Hg7ZnSe3Te5 (R3m)

The starting structure is that of HgTe (F-43m), with 3/8 of the Te replaced by Se and 1/8 of the Hg replaced by Zn in one ordered arrangement.

We optimised the atoms and lattice with plane-wave PBEsol in VASP, keeping the symmetry. For comparison we relaxed it with the machine-learned potential PET-OMAD-S and r2SCAN (VASP).

Computing times, on virtual CPUs of a shared server
Method | k-points | One run
PBEsol (VASP) | 6×6×6 | 2.5 min on 8 CPUs
r2SCAN (VASP) | 6×6×6 | 27 min on 16 CPUs
HSE06 (VASP) | 3×3×3 | 15 min on 16 CPUs
PET-OMAD-S | n/a | under 1 s on 1 CPU
One run is the wall time to compute the 16-atom cell from scratch, at fixed geometry with those k-points, plus any analysis of its bands, orbitals and charges, which differs between methods.

The crystal is trigonal (R3m). Its primitive cell in POSCAR format:
Hg7ZnSe3Te5
1.0
-2.2364 -3.8736 0
4.4728 0 0
0 2.5824 29.2142
Zn Se Te Hg
1 3 5 7
Direct
0.9987 0.4993 0.498
0.0646 0.0323 0.0968
0.8103 0.4051 0.2154
0.5642 0.2821 0.8463
0.5598 0.7799 0.3396
0.3146 0.1573 0.472
0.0588 0.5294 0.5882
0.8132 0.9066 0.7198
0.3137 0.6568 0.9705
0.0041 0.0021 0.0062
0.7493 0.3747 0.124
0.4954 0.7477 0.2431
0.2505 0.1252 0.3757
0.7495 0.8748 0.6243
0.5039 0.2519 0.7558
0.2495 0.6247 0.8742

Zn has 4 Te at 2.63 to 2.69 Å.

At 0 K, PET-OMAD-S finds a vibration that is very soft or unstable.

Property | PBEsol | PET-OMAD-S | r2SCAN
Formation energy (eV/atom) | −0.180 | −0.178 | n/a
Volume per atom (Å³) | 31.63 | 31.59 | 32.44
Bulk modulus (GPa) | n/a | 44 | n/a

It has no band gap in PBEsol.